Relaxed structures: Sc2Se3

In Sc2Se3, every Sc atom was replaced by Y, Sb or Lu. Each began in the structure of Sc2Se3, and the atoms and the lattice relaxed within its symmetry.

Y2Se3 (R-3c), relaxed in PBEsol:
{"group": "R-3c", "cell": {"a": 7.108, "c": 19.184}, "sites": [["Se", "18e", 0, 0.3049, 0.75], ["Y", "12c", 0, 0, 0.152]]}

Sb2Se3 (R-3c), unstable to distortion according to a learned potential, relaxed in PBEsol:
{"group": "R-3c", "cell": {"a": 7.218, "c": 19.299}, "sites": [["Sb", "12c", 0, 0, 0.1563], ["Se", "18e", 0, 0.2966, 0.25]]}

Sb2Se3 (R-3c), unstable to distortion according to a learned potential, relaxed in HSE06:
{"group": "R-3c", "cell": {"a": 7.752, "c": 18.825}, "sites": [["Sb", "12c", 0, 0, 0.1614], ["Se", "18e", 0, 0.2703, 0.75]]}

Lu2Se3 (R-3c), relaxed in r2SCAN:
{"group": "R-3c", "cell": {"a": 7.005, "c": 19.081}, "sites": [["Lu", "12c", 0, 0, 0.1534], ["Se", "18e", 0, 0.3083, 0.25]]}

Lu2Se3 (R-3c), relaxed in PBEsol:
{"group": "R-3c", "cell": {"a": 6.945, "c": 18.902}, "sites": [["Lu", "12c", 0, 0, 0.1539], ["Se", "18e", 0, 0.3088, 0.25]]}

Lu2Se3 (R-3c), relaxed in HSE06:
{"group": "R-3c", "cell": {"a": 7.047, "c": 19.092}, "sites": [["Lu", "12c", 0, 0, 0.1527], ["Se", "18e", 0, 0.3063, 0.75]]}

Y2Se3 (R-3c), held on the lattice of Sc2Se3, relaxed in r2SCAN:
{"group": "R-3c", "cell": {"a": 6.744, "c": 18.494}, "sites": [["Se", "18e", 0, 0.3119, 0.75], ["Y", "12c", 0, 0, 0.1531]]}

Y2Se3 (R-3c), held on the lattice of Sc2Se3, relaxed in PBEsol:
{"group": "R-3c", "cell": {"a": 6.666, "c": 18.34}, "sites": [["Se", "18e", 0, 0.3136, 0.25], ["Y", "12c", 0, 0, 0.154]]}

Y2Se3 (R-3c), held on the lattice of Sc2Se3, relaxed in HSE06:
{"group": "R-3c", "cell": {"a": 6.75, "c": 18.43}, "sites": [["Se", "18e", 0, 0.3101, 0.25], ["Y", "12c", 0, 0, 0.1525]]}
